Relaxed structures: HfVS4

In a sheet of HfVS4, every S atom was replaced by Se or Te. Each began in the structure of HfVS4, and the atoms and the in-plane lattice relaxed within its symmetry.

A sheet of HfVSe4, held on the lattice of HfVS4, spin-polarized, relaxed in PBEsol (GPAW):
6
Lattice="3.4007 0 0 0 5.9029 0 0 0 15.9673" pbc="T T F"
Se 0 4.017 6.317
Se 1.7 0.895 6.392
V 0 0 7.984
Hf 1.7 2.951 7.984
Se 0 1.886 9.65
Se 1.7 5.008 9.575
